Relaxed structures: InAlPAs

One point defect at a time was put into InAlPAs: P vacancy; Al-on-In antisite. The perfect cell has 36 atoms. Its lattice was held, and the atoms relaxed.

A neutral P vacancy in InAlPAs (P3m1), 36-atom cell, spin-polarized, relaxed in PBEsol (GPAW):
{"group": "R3m", "cell": {"a": 12.189, "c": 20.16}, "sites": [["Al", "9b", 0.0982, 0.5491, 0.3979], ["Al", "9b", 0.1087, 0.2174, 0.0522], ["Al", "9b", 0.1104, 0.2209, 0.394], ["As", "9b", 0.0981, 0.1962, 0.9272], ["As", "9b", 0.1101, 0.2201, 0.2725], ["As", "9b", 0.1107, 0.5554, 0.276], ["In", "3a", 0, 0, 0.2183], ["In", "3a", 0, 0, 0.557], ["In", "3a", 0, 0, 0.8334], ["In", "18c", 0.0003, 0.3361, 0.5557], ["P", "3a", 0, 0, 0.092], ["P", "3a", 0, 0, 0.4302], ["P", "18c", 0.0057, 0.3337, 0.0944]]}

A neutral Al-on-In antisite in InAlPAs (P3m1), 36-atom cell, relaxed in PBEsol (GPAW):
{"group": "R3m", "cell": {"a": 12.189, "c": 20.16}, "sites": [["Al", "3a", 0, 0, 0.8859], ["Al", "9b", 0.1105, 0.221, 0.7266], ["Al", "9b", 0.1105, 0.221, 0.0565], ["Al", "9b", 0.1111, 0.5555, 0.0582], ["As", "9b", 0.1056, 0.2112, 0.9336], ["As", "9b", 0.1107, 0.2215, 0.6043], ["As", "9b", 0.111, 0.5555, 0.9363], ["In", "3a", 0, 0, 0.2183], ["In", "3a", 0, 0, 0.5518], ["In", "18c", 0.0014, 0.3345, 0.5521], ["P", "3a", 0, 0, 0.092], ["P", "3a", 0, 0, 0.4255], ["P", "3a", 0, 0, 0.7658], ["P", "18c", 0.0002, 0.3341, 0.7586]]}
